Relaxed structures: In2Sn7

Films of In2Sn7 with (10-10) faces were cut to different thicknesses. Each has the bulk's composition, and bare surfaces. Indices refer to the conventional cell of the ordered crystal (P-31m). On the cubic axes of the simpler crystal in which In and Sn aren't told apart, (10-10) is of the type {110}. The in-plane lattice was held at the bulk's, and all atoms relaxed.

The (10-10) surface of In2Sn7 (P-31m), 4.9 Å film, relaxed in PBEsol:
9
Lattice="5.6884 0 0 0 8.4923 0 0 0 16.2841" pbc="T T F"
In 0 0 6.547
Sn 1.658 2.748 6.64
Sn 4.031 5.745 6.64
Sn 2.844 0 8.142
Sn 4.535 2.901 8.142
Sn 1.153 5.591 8.142
Sn 1.658 2.748 9.644
Sn 4.031 5.745 9.644
In 0 0 9.737

The (10-10) surface of In2Sn7 (P-31m), 4.9 Å film, relaxed in r2SCAN:
9
Lattice="5.7348 0 0 0 8.6126 0 0 0 16.2841" pbc="T T F"
In 0 0 6.51
Sn 1.579 2.716 6.631
Sn 4.155 5.896 6.631
Sn 2.867 0 8.142
Sn 4.512 2.94 8.142
Sn 1.222 5.673 8.142
Sn 1.579 2.716 9.653
Sn 4.155 5.896 9.653
In 0 0 9.774

The (10-10) surface of In2Sn7 (P-31m), 9.9 Å film, relaxed in PBEsol:
18
Lattice="5.6884 0 0 0 8.4923 0 0 0 21.2103" pbc="T T F"
In 0 0 6.651
Sn 2.116 2.791 6.934
Sn 3.572 5.702 6.934
Sn 4.946 2.875 8.014
Sn 0.743 5.618 8.014
Sn 2.844 0 8.24
In 0 0 9.808
Sn 2.196 2.846 10.026
Sn 3.492 5.646 10.026
Sn 5.04 2.846 11.185
Sn 0.648 5.646 11.185
In 2.844 0 11.403
Sn 0 0 12.97
Sn 2.102 2.875 13.196
Sn 3.587 5.618 13.196
Sn 4.961 2.791 14.276
Sn 0.728 5.702 14.276
In 2.844 0 14.56

The (10-10) surface of In2Sn7 (P-31m), 14.8 Å film, relaxed in PBEsol:
27
Lattice="5.6884 0 0 0 8.4923 0 0 0 26.1365" pbc="T T F"
In 0 0 6.551
Sn 1.862 2.861 6.727
Sn 3.826 5.631 6.727
Sn 4.695 2.834 8.043
Sn 0.993 5.659 8.043
Sn 2.844 0 8.059
In 0 0 9.776
Sn 1.897 2.842 9.795
Sn 3.792 5.65 9.795
Sn 4.744 2.864 11.325
Sn 0.945 5.628 11.325
In 2.844 0 11.391
Sn 0 0 13.068
Sn 1.901 2.876 13.068
Sn 3.788 5.616 13.068
In 2.844 0 14.745
Sn 4.744 2.864 14.812
Sn 0.945 5.628 14.812
Sn 1.897 2.842 16.342
Sn 3.792 5.65 16.342
In 0 0 16.361
Sn 2.844 0 18.078
Sn 4.695 2.834 18.093
Sn 0.993 5.659 18.093
Sn 1.862 2.861 19.409
Sn 3.826 5.631 19.409
In 0 0 19.586

The (10-10) surface of In2Sn7 (P-31m), 14.8 Å film, relaxed in r2SCAN:
27
Lattice="5.7348 0 0 0 8.6126 0 0 0 26.1365" pbc="T T F"
In 0 0 6.506
Sn 1.802 2.936 6.712
Sn 3.933 5.677 6.712
Sn 2.867 0 8.036
Sn 4.66 2.859 7.982
Sn 1.074 5.753 7.982
In 0 0 9.772
Sn 1.873 2.878 9.772
Sn 3.862 5.734 9.772
Sn 4.743 2.935 11.243
Sn 0.991 5.677 11.243
In 2.867 0 11.389
Sn 0 0 13.068
Sn 1.885 2.967 13.068
Sn 3.85 5.646 13.068
In 2.867 0 14.748
Sn 4.743 2.935 14.894
Sn 0.991 5.677 14.894
In 0 0 16.364
Sn 1.873 2.878 16.365
Sn 3.862 5.734 16.365
Sn 2.867 0 18.1
Sn 4.66 2.859 18.154
Sn 1.074 5.753 18.154
Sn 1.802 2.936 19.424
Sn 3.933 5.677 19.424
In 0 0 19.631

The (10-10) surface of In2Sn7 (P-31m), 19.7 Å film, relaxed in PBEsol:
36
Lattice="5.6884 0 0 0 8.4923 0 0 0 31.0628" pbc="T T F"
In 0 0 6.646
Sn 1.838 2.876 6.753
Sn 3.85 5.617 6.753
Sn 4.684 2.834 8.049
Sn 1.005 5.658 8.049
Sn 2.844 0 8.127
In 0 0 9.84
Sn 1.885 2.821 9.812
Sn 3.803 5.671 9.812
Sn 4.735 2.907 11.242
Sn 0.954 5.585 11.242
In 2.844 0 11.416
Sn 0 0 13.042
Sn 1.888 2.902 13.193
Sn 3.8 5.59 13.193
In 2.844 0 14.702
Sn 4.743 2.808 14.655
Sn 0.945 5.684 14.655
In 0 0 16.36
Sn 1.899 2.808 16.408
Sn 3.79 5.684 16.408
Sn 4.732 2.902 17.87
Sn 0.956 5.59 17.87
Sn 2.844 0 18.021
In 0 0 19.646
Sn 1.891 2.907 19.821
Sn 3.798 5.585 19.821
In 2.844 0 21.223
Sn 4.73 2.821 21.25
Sn 0.959 5.671 21.25
Sn 0 0 22.936
Sn 1.839 2.834 23.013
Sn 3.849 5.658 23.013
Sn 4.683 2.876 24.31
Sn 1.006 5.617 24.31
In 2.844 0 24.416

The (10-10) surface of In2Sn7 (P-31m), 19.7 Å film, relaxed in r2SCAN (doubtful: this method may have relaxed the cell to another structure than the given one):
36
Lattice="5.7348 0 0 0 8.6126 0 0 0 31.0628" pbc="T T F"
Sn 1.445 2.796 6.573
Sn 4.29 5.817 6.573
In 0 0 6.933
Sn 4.3 2.919 7.739
Sn 1.435 5.694 7.739
Sn 2.867 0 8.094
Sn 1.428 2.722 9.604
Sn 4.307 5.891 9.604
In 0 0 10.217
Sn 4.273 3.073 10.825
Sn 1.461 5.539 10.825
In 2.867 0 11.363
Sn 0 0 13.364
Sn 1.448 2.956 13.377
Sn 4.287 5.657 13.377
In 2.867 0 14.545
Sn 4.32 2.835 14.561
Sn 1.414 5.778 14.561
In 0 0 16.517
Sn 1.453 2.835 16.502
Sn 4.282 5.778 16.502
Sn 2.867 0 17.699
Sn 4.315 2.956 17.686
Sn 1.42 5.657 17.686
In 0 0 19.7
Sn 1.406 3.073 20.238
Sn 4.329 5.539 20.238
In 2.867 0 20.846
Sn 4.295 2.722 21.459
Sn 1.439 5.891 21.459
Sn 0 0 22.969
Sn 1.433 2.919 23.324
Sn 4.302 5.694 23.324
In 2.867 0 24.129
Sn 4.312 2.796 24.489
Sn 1.423 5.817 24.489
